Relaxed structures: C8H20Cl4Se2Sn

Hydrostatic pressure was applied to C8H20Cl4Se2Sn. The atoms and the lattice relaxed at each pressure.

C8H20Cl4Se2Sn (P21/c), relaxed in r2SCAN+D3(BJ):
{"group": "P2_1/c", "cell": {"a": 7.03, "b": 11.465, "c": 10.202, "beta": 97.24}, "sites": [["C", "4e", 0.1417, 0.0922, 0.343], ["C", "4e", 0.2263, 0.054, 0.48], ["C", "4e", 0.4233, 0.1557, 0.1604], ["C", "4e", 0.4372, 0.6954, 0.2236], ["Cl", "4e", 0.1047, 0.6993, 0.4628], ["Cl", "4e", 0.2194, 0.0747, 0.8504], ["H", "4e", 0.0065, 0.5645, 0.1815], ["H", "4e", 0.1456, 0.0944, 0.5526], ["H", "4e", 0.1505, 0.1858, 0.3271], ["H", "4e", 0.2184, 0.5405, 0.9911], ["H", "4e", 0.3152, 0.2206, 0.1264], ["H", "4e", 0.3369, 0.6263, 0.1897], ["H", "4e", 0.3536, 0.7322, 0.755], ["H", "4e", 0.3759, 0.0802, 0.5031], ["H", "4e", 0.4912, 0.226, 0.3586], ["H", "4e", 0.4956, 0.1265, 0.0782], ["Se", "4e", 0.2807, 0.0179, 0.2086], ["Sn", "2a", 0, 0, 0]]}

C8H20Cl4Se2Sn (P21/c), relaxed in rVV10:
{"group": "P2_1/c", "cell": {"a": 7.034, "b": 11.37, "c": 10.293, "beta": 97.15}, "sites": [["C", "4e", 0.1427, 0.0907, 0.3451], ["C", "4e", 0.2309, 0.0539, 0.4816], ["C", "4e", 0.4283, 0.1576, 0.1619], ["C", "4e", 0.4299, 0.6965, 0.2229], ["Cl", "4e", 0.1044, 0.7054, 0.4606], ["Cl", "4e", 0.2247, 0.0774, 0.8487], ["H", "4e", 0.0049, 0.5598, 0.1786], ["H", "4e", 0.1478, 0.1856, 0.3281], ["H", "4e", 0.1497, 0.0949, 0.5543], ["H", "4e", 0.2257, 0.542, 0.9942], ["H", "4e", 0.3186, 0.2235, 0.1301], ["H", "4e", 0.331, 0.6253, 0.189], ["H", "4e", 0.343, 0.7314, 0.7548], ["H", "4e", 0.3807, 0.0823, 0.5033], ["H", "4e", 0.499, 0.1287, 0.0786], ["H", "4e", 0.4993, 0.229, 0.3592], ["Se", "4e", 0.2855, 0.0155, 0.21], ["Sn", "2a", 0, 0, 0]]}

C8H20Cl4Se2Sn (P21/c), relaxed in r2SCAN+D3(BJ)-ATM:
{"group": "P2_1/c", "cell": {"a": 7.062, "b": 11.519, "c": 10.223, "beta": 97.22}, "sites": [["C", "4e", 0.1411, 0.0925, 0.3425], ["C", "4e", 0.2246, 0.0543, 0.4793], ["C", "4e", 0.4221, 0.155, 0.1602], ["C", "4e", 0.4396, 0.695, 0.2239], ["Cl", "4e", 0.105, 0.6983, 0.4635], ["Cl", "4e", 0.2184, 0.0742, 0.8506], ["H", "4e", 0.0066, 0.5655, 0.1822], ["H", "4e", 0.1446, 0.095, 0.5516], ["H", "4e", 0.1508, 0.1856, 0.3267], ["H", "4e", 0.2155, 0.5396, 0.9904], ["H", "4e", 0.3147, 0.2196, 0.1256], ["H", "4e", 0.3398, 0.6264, 0.1895], ["H", "4e", 0.3562, 0.733, 0.7555], ["H", "4e", 0.3739, 0.0797, 0.5024], ["H", "4e", 0.4886, 0.2259, 0.3577], ["H", "4e", 0.4945, 0.1255, 0.0785], ["Se", "4e", 0.2794, 0.0182, 0.2085], ["Sn", "2a", 0, 0, 0]]}

C8H20Cl4Se2Sn (P21/c), at 0.5 GPa, relaxed in r2SCAN+D3(BJ):
{"group": "P2_1/c", "cell": {"a": 6.942, "b": 11.313, "c": 10.077, "beta": 97.13}, "sites": [["C", "4e", 0.1428, 0.0929, 0.345], ["C", "4e", 0.2279, 0.0534, 0.4833], ["C", "4e", 0.4265, 0.1575, 0.1602], ["C", "4e", 0.4328, 0.6972, 0.2223], ["Cl", "4e", 0.1034, 0.7024, 0.4611], ["Cl", "4e", 0.2221, 0.0753, 0.8483], ["H", "4e", 0.0073, 0.5653, 0.1799], ["H", "4e", 0.1459, 0.0938, 0.557], ["H", "4e", 0.1526, 0.1877, 0.3293], ["H", "4e", 0.2197, 0.5423, 0.9936], ["H", "4e", 0.3166, 0.2231, 0.1262], ["H", "4e", 0.3315, 0.627, 0.1885], ["H", "4e", 0.3478, 0.7294, 0.7536], ["H", "4e", 0.3793, 0.0799, 0.507], ["H", "4e", 0.4944, 0.2277, 0.3611], ["H", "4e", 0.5, 0.1284, 0.0768], ["Se", "4e", 0.2838, 0.0175, 0.2093], ["Sn", "2a", 0, 0, 0]]}

C8H20Cl4Se2Sn (P21/c), at 0.5 GPa, relaxed in rVV10:
{"group": "P2_1/c", "cell": {"a": 6.934, "b": 11.246, "c": 10.203, "beta": 97.12}, "sites": [["C", "4e", 0.1433, 0.0905, 0.3464], ["C", "4e", 0.2337, 0.0538, 0.4839], ["C", "4e", 0.4248, 0.6976, 0.2214], ["C", "4e", 0.4315, 0.1593, 0.1621], ["Cl", "4e", 0.103, 0.708, 0.4589], ["Cl", "4e", 0.228, 0.0783, 0.8477], ["H", "4e", 0.006, 0.5584, 0.1771], ["H", "4e", 0.1471, 0.1864, 0.3288], ["H", "4e", 0.1508, 0.0944, 0.5574], ["H", "4e", 0.2306, 0.5432, 0.9963], ["H", "4e", 0.3196, 0.2257, 0.131], ["H", "4e", 0.3249, 0.6253, 0.1879], ["H", "4e", 0.3362, 0.7295, 0.7531], ["H", "4e", 0.3851, 0.0837, 0.5056], ["H", "4e", 0.4965, 0.73, 0.1384], ["H", "4e", 0.4969, 0.6309, 0.4224], ["Se", "4e", 0.2889, 0.0149, 0.2104], ["Sn", "2a", 0, 0, 0]]}

C8H20Cl4Se2Sn (P21/c), at 0.5 GPa, relaxed in r2SCAN+D3(BJ)-ATM:
{"group": "P2_1/c", "cell": {"a": 6.962, "b": 11.351, "c": 10.099, "beta": 97.13}, "sites": [["C", "4e", 0.1428, 0.0929, 0.3446], ["C", "4e", 0.2275, 0.0535, 0.4827], ["C", "4e", 0.4259, 0.157, 0.16], ["C", "4e", 0.4339, 0.6968, 0.2228], ["Cl", "4e", 0.1034, 0.7017, 0.4615], ["Cl", "4e", 0.2214, 0.075, 0.8485], ["H", "4e", 0.0069, 0.5656, 0.1802], ["H", "4e", 0.1459, 0.094, 0.5562], ["H", "4e", 0.1529, 0.1873, 0.329], ["H", "4e", 0.219, 0.5419, 0.9931], ["H", "4e", 0.3164, 0.2223, 0.1258], ["H", "4e", 0.3327, 0.627, 0.1889], ["H", "4e", 0.3494, 0.7299, 0.7542], ["H", "4e", 0.3785, 0.0797, 0.5064], ["H", "4e", 0.4935, 0.2274, 0.3603], ["H", "4e", 0.4992, 0.1277, 0.0769], ["Se", "4e", 0.2832, 0.0177, 0.2092], ["Sn", "2a", 0, 0, 0]]}

C8H20Cl4Se2Sn (P21/c), at 1 GPa, relaxed in r2SCAN+D3(BJ):
{"group": "P2_1/c", "cell": {"a": 6.851, "b": 11.192, "c": 10.013, "beta": 97.24}, "sites": [["C", "4e", 0.1443, 0.0922, 0.346], ["C", "4e", 0.2326, 0.0534, 0.4852], ["C", "4e", 0.4264, 0.698, 0.2215], ["C", "4e", 0.4298, 0.1589, 0.1604], ["Cl", "4e", 0.1017, 0.7048, 0.4592], ["Cl", "4e", 0.2246, 0.0764, 0.8476], ["H", "4e", 0.0071, 0.5628, 0.1785], ["H", "4e", 0.1483, 0.0928, 0.5593], ["H", "4e", 0.1517, 0.188, 0.3296], ["H", "4e", 0.228, 0.5435, 0.9956], ["H", "4e", 0.3175, 0.2251, 0.1277], ["H", "4e", 0.3238, 0.6266, 0.1888], ["H", "4e", 0.3402, 0.7278, 0.7526], ["H", "4e", 0.3849, 0.0823, 0.509], ["H", "4e", 0.497, 0.6305, 0.4244], ["H", "4e", 0.4989, 0.7282, 0.1369], ["Se", "4e", 0.2876, 0.0168, 0.2097], ["Sn", "2a", 0, 0, 0]]}

C8H20Cl4Se2Sn (P21/c), at 1 GPa, relaxed in rVV10:
{"group": "P2_1/c", "cell": {"a": 6.86, "b": 11.155, "c": 10.123, "beta": 97.31}, "sites": [["C", "4e", 0.1445, 0.0909, 0.3475], ["C", "4e", 0.2358, 0.0537, 0.4861], ["C", "4e", 0.4198, 0.6988, 0.2203], ["C", "4e", 0.4342, 0.1607, 0.1623], ["Cl", "4e", 0.1014, 0.7097, 0.457], ["Cl", "4e", 0.2295, 0.0791, 0.8467], ["H", "4e", 0.0063, 0.5585, 0.1767], ["H", "4e", 0.1483, 0.1876, 0.33], ["H", "4e", 0.1512, 0.0938, 0.5601], ["H", "4e", 0.2335, 0.5442, 0.998], ["H", "4e", 0.3184, 0.6259, 0.1874], ["H", "4e", 0.3203, 0.2275, 0.1318], ["H", "4e", 0.3305, 0.7275, 0.7517], ["H", "4e", 0.3885, 0.0843, 0.5087], ["H", "4e", 0.4915, 0.7307, 0.1361], ["H", "4e", 0.4942, 0.6328, 0.4232], ["Se", "4e", 0.2923, 0.0149, 0.2113], ["Sn", "2a", 0, 0, 0]]}

C8H20Cl4Se2Sn (P21/c), at 1 GPa, relaxed in r2SCAN+D3(BJ)-ATM:
{"group": "P2_1/c", "cell": {"a": 6.881, "b": 11.229, "c": 10.02, "beta": 97.15}, "sites": [["C", "4e", 0.1437, 0.0927, 0.3458], ["C", "4e", 0.23, 0.0531, 0.4848], ["C", "4e", 0.4286, 0.1585, 0.1601], ["C", "4e", 0.4292, 0.6979, 0.2216], ["Cl", "4e", 0.1023, 0.7041, 0.4598], ["Cl", "4e", 0.224, 0.0759, 0.8476], ["H", "4e", 0.0075, 0.5646, 0.1791], ["H", "4e", 0.1467, 0.093, 0.559], ["H", "4e", 0.1529, 0.1882, 0.3299], ["H", "4e", 0.2231, 0.5435, 0.9948], ["H", "4e", 0.3172, 0.2245, 0.1268], ["H", "4e", 0.3269, 0.627, 0.1884], ["H", "4e", 0.3435, 0.728, 0.7527], ["H", "4e", 0.3824, 0.0805, 0.5088], ["H", "4e", 0.4976, 0.6298, 0.4241], ["H", "4e", 0.4978, 0.2281, 0.3626], ["Se", "4e", 0.2862, 0.0171, 0.2096], ["Sn", "2a", 0, 0, 0]]}

C8H20Cl4Se2Sn (P21/c), at 2 GPa, relaxed in r2SCAN+D3(BJ):
{"group": "P2_1/c", "cell": {"a": 6.746, "b": 11.01, "c": 9.874, "beta": 97.2}, "sites": [["C", "4e", 0.1452, 0.0931, 0.3479], ["C", "4e", 0.2333, 0.052, 0.4883], ["C", "4e", 0.4212, 0.6996, 0.2195], ["C", "4e", 0.4333, 0.1613, 0.1602], ["Cl", "4e", 0.0998, 0.7083, 0.4567], ["Cl", "4e", 0.2277, 0.0774, 0.8456], ["H", "4e", 0.0088, 0.5644, 0.1777], ["H", "4e", 0.1474, 0.0912, 0.5638], ["H", "4e", 0.1547, 0.1904, 0.3321], ["H", "4e", 0.2278, 0.5466, 0.9971], ["H", "4e", 0.3176, 0.6267, 0.1875], ["H", "4e", 0.3187, 0.2284, 0.1281], ["H", "4e", 0.3333, 0.7247, 0.7496], ["H", "4e", 0.3881, 0.0807, 0.5134], ["H", "4e", 0.4923, 0.6334, 0.426], ["H", "4e", 0.4951, 0.7291, 0.1333], ["Se", "4e", 0.2912, 0.0165, 0.2103], ["Sn", "2a", 0, 0, 0]]}

C8H20Cl4Se2Sn (P21/c), at 2 GPa, relaxed in rVV10:
{"group": "P2_1/c", "cell": {"a": 6.746, "b": 10.99, "c": 10.01, "beta": 97.44}, "sites": [["C", "4e", 0.1455, 0.0905, 0.3489], ["C", "4e", 0.2399, 0.0533, 0.4887], ["C", "4e", 0.4127, 0.7001, 0.2188], ["C", "4e", 0.4376, 0.1631, 0.1625], ["Cl", "4e", 0.099, 0.713, 0.4543], ["Cl", "4e", 0.2327, 0.0805, 0.8458], ["H", "4e", 0.007, 0.5563, 0.1754], ["H", "4e", 0.1472, 0.1886, 0.3308], ["H", "4e", 0.1528, 0.0922, 0.5636], ["H", "4e", 0.2411, 0.5461, 0], ["H", "4e", 0.31, 0.6255, 0.1873], ["H", "4e", 0.3208, 0.2308, 0.1335], ["H", "4e", 0.3216, 0.7251, 0.7495], ["H", "4e", 0.394, 0.0864, 0.5119], ["H", "4e", 0.4845, 0.7312, 0.1327], ["H", "4e", 0.491, 0.6363, 0.4249], ["Se", "4e", 0.2967, 0.0143, 0.2118], ["Sn", "2a", 0, 0, 0]]}

C8H20Cl4Se2Sn (P21/c), at 2 GPa, relaxed in r2SCAN+D3(BJ)-ATM:
{"group": "P2_1/c", "cell": {"a": 6.761, "b": 11.038, "c": 9.889, "beta": 97.23}, "sites": [["C", "4e", 0.1454, 0.0931, 0.3477], ["C", "4e", 0.2329, 0.052, 0.488], ["C", "4e", 0.4219, 0.6995, 0.2198], ["C", "4e", 0.4329, 0.1609, 0.1601], ["Cl", "4e", 0.1, 0.7078, 0.4571], ["Cl", "4e", 0.2272, 0.0771, 0.8458], ["H", "4e", 0.0084, 0.5648, 0.1779], ["H", "4e", 0.1473, 0.0914, 0.5633], ["H", "4e", 0.1552, 0.1903, 0.332], ["H", "4e", 0.227, 0.5463, 0.9968], ["H", "4e", 0.3183, 0.6269, 0.1877], ["H", "4e", 0.3186, 0.2279, 0.1278], ["H", "4e", 0.3343, 0.725, 0.7502], ["H", "4e", 0.3875, 0.0805, 0.5132], ["H", "4e", 0.4929, 0.6329, 0.4259], ["H", "4e", 0.4955, 0.7291, 0.1339], ["Se", "4e", 0.2908, 0.0166, 0.2103], ["Sn", "2a", 0, 0, 0]]}
